W4PtCuAl10 (I4/mmm)

The starting structure is that of W2CuAl5 (P4/mmm), with 1/2 of the Cu replaced by Pt in one ordered arrangement.

How was it computed?
Our DFT code relaxed the cell in r2SCAN, with our DFT code's soft PAW datasets, plane waves to 500 eV, Gaussian smearing of 0.1 eV. That geometry also served for TPSS (VASP). A copy was also relaxed with PBEsol (our DFT code) and the machine-learned potential MACE-MPA-0.

Computing times, on virtual CPUs of a shared AMD EPYC server
Method | k-points | One run
r2SCAN (our DFT code) | 6×6×6 | 92 s on 1 CPU
r2SCAN (VASP) | 6×6×6 | not given
PBEsol (our DFT code) | 6×6×6 | 61 s on 1 CPU
r2SCAN+SOC (VASP) | 6×6×6 | not given
TPSS (VASP) | 6×6×6 | not given
HSE06 (our DFT code) | 6×6×6 | 68 s on 8 CPUs
HSE03 (our DFT code) | 6×6×6 | 60 s on 8 CPUs
MACE-MPA-0 | n/a | under 1 s on 1 CPU
One run is the wall time to compute the 16-atom cell from scratch, at fixed geometry with those k-points, plus any analysis of its bands, orbitals and charges, which differs between methods.

The density of states is a broadened average over interpolated bands, and can be 20% or more from the value at the Fermi level itself.

Where are the atoms?
data_W4PtCuAl10
_symmetry_space_group_name_H-M 'I4/mmm'
_symmetry_Int_Tables_number 139
_cell_length_a 5.368
_cell_length_b 5.368
_cell_length_c 16.431
_cell_angle_alpha 90
_cell_angle_beta 90
_cell_angle_gamma 90
loop_
_atom_site_label
_atom_site_fract_x
_atom_site_fract_y
_atom_site_fract_z
Al1 0.2494 0.2494 0.1207
Al2 0 0.5 0.25
Cu1 0 0 0
W1 0 0 0.251
W2 0 0.5 0
Pt1 0 0 0.5

What does the calculation predict?
Property | Method and value
Formation energy (eV/atom) | r2SCAN gives −0.167, PBEsol gives −0.133, MACE-MPA-0 gives −0.134
Bulk modulus (GPa) | PBEsol gives 169
Density of states within 0.4 eV of E_F (states/eV per atom) | r2SCAN gives 0.30, PBEsol gives 0.36, TPSS gives 0.35
Shear modulus (GPa) | PBEsol gives 96

What is known of its stability?
At 0 K, the hybrid HSE06 in our DFT code finds it unstable, with imaginary vibration at the zone centre (down to 47i cm⁻¹).